Relaxed structures: MnMoO4

Biaxial strain was applied to MnMoO4 in the (001) plane. Positive strain is tensile. The atoms and the rest of the lattice relaxed, so that the only stress is the imposed one.

MnMoO4 (P2/c), spin-polarized, relaxed in MS-PBEl (VASP):
{"group": "P2/c", "cell": {"a": 4.79, "b": 5.82, "c": 4.978, "beta": 90.68}, "sites": [["Mn", "2e", 0, 0.1869, 0.75], ["Mo", "2f", 0.5, 0.3145, 0.25], ["O", "4g", 0.246, 0.1261, 0.0987], ["O", "4g", 0.2857, 0.3944, 0.5559]]}

MnMoO4 (P2/c), -0.75% biaxial strain in the (001) plane, spin-polarized, relaxed in r2SCAN (VASP):
{"group": "P2/c", "cell": {"a": 4.721, "b": 5.688, "c": 4.983, "beta": 90.65}, "sites": [["Mn", "2e", 0, 0.1812, 0.75], ["Mo", "2f", 0.5, 0.315, 0.25], ["O", "4g", 0.2438, 0.1215, 0.0996], ["O", "4g", 0.2834, 0.394, 0.5568]]}

MnMoO4 (P2/c), -0.75% biaxial strain in the (001) plane, spin-polarized, relaxed in PBEsol (VASP):
{"group": "P2/c", "cell": {"a": 4.643, "b": 5.625, "c": 4.961, "beta": 90.83}, "sites": [["Mn", "2e", 0, 0.1743, 0.75], ["Mo", "2f", 0.5, 0.3203, 0.25], ["O", "4g", 0.2385, 0.1211, 0.0963], ["O", "4g", 0.2796, 0.391, 0.5635]]}

MnMoO4 (P2/c), -0.75% biaxial strain in the (001) plane, spin-polarized, relaxed in MS-PBEl (VASP):
{"group": "P2/c", "cell": {"a": 4.755, "b": 5.775, "c": 5.0, "beta": 90.64}, "sites": [["Mn", "2e", 0, 0.1827, 0.75], ["Mo", "2f", 0.5, 0.3154, 0.25], ["O", "4g", 0.2448, 0.1245, 0.0996], ["O", "4g", 0.2845, 0.3937, 0.5563]]}

MnMoO4 (P2/c), -1.5% biaxial strain in the (001) plane, spin-polarized, relaxed in r2SCAN (VASP):
{"group": "P2/c", "cell": {"a": 4.685, "b": 5.645, "c": 5.013, "beta": 90.73}, "sites": [["Mn", "2e", 0, 0.1798, 0.75], ["Mo", "2f", 0.5, 0.316, 0.25], ["O", "4g", 0.2428, 0.1205, 0.0995], ["O", "4g", 0.2821, 0.3934, 0.5565]]}

MnMoO4 (P2/c), -1.5% biaxial strain in the (001) plane, spin-polarized, relaxed in PBEsol (VASP):
{"group": "P2/c", "cell": {"a": 4.608, "b": 5.583, "c": 4.99, "beta": 90.86}, "sites": [["Mn", "2e", 0, 0.1722, 0.75], ["Mo", "2f", 0.5, 0.3217, 0.25], ["O", "4g", 0.2374, 0.1202, 0.0961], ["O", "4g", 0.2782, 0.3901, 0.5637]]}

MnMoO4 (P2/c), -1.5% biaxial strain in the (001) plane, spin-polarized, relaxed in MS-PBEl (VASP):
{"group": "P2/c", "cell": {"a": 4.719, "b": 5.731, "c": 5.028, "beta": 90.63}, "sites": [["Mn", "2e", 0, 0.1801, 0.75], ["Mo", "2f", 0.5, 0.3165, 0.25], ["O", "4g", 0.2437, 0.1234, 0.1001], ["O", "4g", 0.2833, 0.3929, 0.5566]]}

MnMoO4 (P2/c), -2.25% biaxial strain in the (001) plane, spin-polarized, relaxed in r2SCAN (VASP) (doubtful):
{"group": "P2/c", "cell": {"a": 4.649, "b": 5.602, "c": 5.043, "beta": 90.82}, "sites": [["Mn", "2e", 0, 0.1787, 0.75], ["Mo", "2f", 0.5, 0.3169, 0.25], ["O", "4g", 0.2419, 0.1195, 0.0993], ["O", "4g", 0.2808, 0.3929, 0.5561]]}

MnMoO4 (P2/c), -2.25% biaxial strain in the (001) plane, spin-polarized, relaxed in PBEsol (VASP):
{"group": "P2/c", "cell": {"a": 4.573, "b": 5.54, "c": 5.018, "beta": 90.87}, "sites": [["Mn", "2e", 0, 0.1703, 0.75], ["Mo", "2f", 0.5, 0.3231, 0.25], ["O", "4g", 0.2365, 0.1193, 0.0957], ["O", "4g", 0.2767, 0.3893, 0.5639]]}

MnMoO4 (P2/c), -2.25% biaxial strain in the (001) plane, spin-polarized, relaxed in MS-PBEl (VASP):
{"group": "P2/c", "cell": {"a": 4.683, "b": 5.688, "c": 5.057, "beta": 90.74}, "sites": [["Mn", "2e", 0, 0.1792, 0.75], ["Mo", "2f", 0.5, 0.3174, 0.25], ["O", "4g", 0.2425, 0.1224, 0.1002], ["O", "4g", 0.2821, 0.3924, 0.5563]]}

MnMoO4 (P2/c), -2.25% biaxial strain in the (001) plane, other dimensions held, spin-polarized, relaxed in r2SCAN (VASP):
{"group": "P2/c", "cell": {"a": 4.65, "b": 5.602, "c": 4.955, "beta": 90.56}, "sites": [["Mn", "2e", 0, 0.179, 0.75], ["Mo", "2f", 0.5, 0.3152, 0.25], ["O", "4g", 0.2422, 0.1177, 0.0973], ["O", "4g", 0.2794, 0.3948, 0.5581]]}

MnMoO4 (P2/c), -2.25% biaxial strain in the (001) plane, other dimensions held, spin-polarized, relaxed in PBEsol (VASP):
{"group": "P2/c", "cell": {"a": 4.573, "b": 5.54, "c": 4.935, "beta": 90.75}, "sites": [["Mn", "2e", 0, 0.1707, 0.75], ["Mo", "2f", 0.5, 0.3217, 0.25], ["O", "4g", 0.2369, 0.1173, 0.0935], ["O", "4g", 0.2749, 0.3909, 0.5657]]}

MnMoO4 (P2/c), -2.25% biaxial strain in the (001) plane, other dimensions held, spin-polarized, relaxed in MS-PBEl (VASP):
{"group": "P2/c", "cell": {"a": 4.683, "b": 5.688, "c": 4.978, "beta": 90.69}, "sites": [["Mn", "2e", 0, 0.1796, 0.75], ["Mo", "2f", 0.5, 0.3162, 0.25], ["O", "4g", 0.2426, 0.1207, 0.0984], ["O", "4g", 0.2809, 0.3939, 0.5579]]}
